Relaxed structures: PtAg

The outermost plane of Ag on both faces of a (110) film of PtAg was replaced by Cu, Cd or Au. The film has 16 atoms in its cell. They relaxed, at the in-plane lattice that an earlier step gave it.

A (110) film of PtAg, about 8 Å thick ({100} on the underlying cubic axes), relaxed in PBEsol:
16
Lattice="8.1748 0 0 0 3.9227 0 0 0 18.8901" pbc="T T F"
Ag 5.212 0.981 6.396
Ag 2.963 2.942 6.396
Pt 0.939 0.981 6.665
Pt 7.236 2.942 6.665
Ag 3.097 0.981 8.407
Ag 5.078 2.942 8.407
Pt 7.132 0.981 8.512
Pt 1.042 2.942 8.512
Pt 1.042 0.981 10.378
Pt 7.132 2.942 10.378
Ag 5.078 0.981 10.483
Ag 3.097 2.942 10.483
Pt 7.236 0.981 12.225
Pt 0.939 2.942 12.225
Ag 2.963 0.981 12.494
Ag 5.212 2.942 12.494

A (110) film of PtAg, about 8 Å thick ({100} on the underlying cubic axes), with Cu for the outermost Ag, relaxed in PBEsol:
16
Lattice="8.1748 0 0 0 3.9227 0 0 0 19.098" pbc="T T F"
Cu 5.448 0.981 6.747
Cu 2.727 2.942 6.747
Pt 0.965 0.981 6.778
Pt 7.21 2.942 6.778
Ag 3.131 0.981 8.469
Ag 5.044 2.942 8.469
Pt 7.133 0.981 8.637
Pt 1.042 2.942 8.637
Pt 1.042 0.981 10.461
Pt 7.133 2.942 10.461
Ag 5.044 0.981 10.629
Ag 3.131 2.942 10.629
Pt 7.21 0.981 12.32
Pt 0.965 2.942 12.32
Cu 2.727 0.981 12.351
Cu 5.448 2.942 12.351

A (110) film of PtAg, about 8 Å thick ({100} on the underlying cubic axes), with Cd for the outermost Ag, relaxed in PBEsol:
16
Lattice="8.1748 0 0 0 3.9227 0 0 0 19.098" pbc="T T F"
Cd 5.352 0.981 6.353
Cd 2.823 2.942 6.353
Pt 0.928 0.981 6.73
Pt 7.247 2.942 6.73
Ag 3.094 0.981 8.505
Ag 5.081 2.942 8.505
Pt 7.128 0.981 8.615
Pt 1.046 2.942 8.615
Pt 1.046 0.981 10.483
Pt 7.128 2.942 10.483
Ag 5.081 0.981 10.593
Ag 3.094 2.942 10.593
Pt 7.247 0.981 12.368
Pt 0.928 2.942 12.368
Cd 2.823 0.981 12.745
Cd 5.352 2.942 12.745

A (110) film of PtAg, about 8 Å thick ({100} on the underlying cubic axes), with Au for the outermost Ag, relaxed in PBEsol:
16
Lattice="8.1748 0 0 0 3.9227 0 0 0 19.098" pbc="T T F"
Au 5.176 0.981 6.528
Au 2.999 2.942 6.528
Pt 0.959 0.981 6.734
Pt 7.216 2.942 6.734
Ag 3.083 0.981 8.536
Ag 5.092 2.942 8.536
Pt 7.155 0.981 8.609
Pt 1.019 2.942 8.609
Pt 1.019 0.981 10.489
Pt 7.155 2.942 10.489
Ag 5.092 0.981 10.562
Ag 3.083 2.942 10.562
Pt 7.216 0.981 12.364
Pt 0.959 2.942 12.364
Au 2.999 0.981 12.57
Au 5.176 2.942 12.57
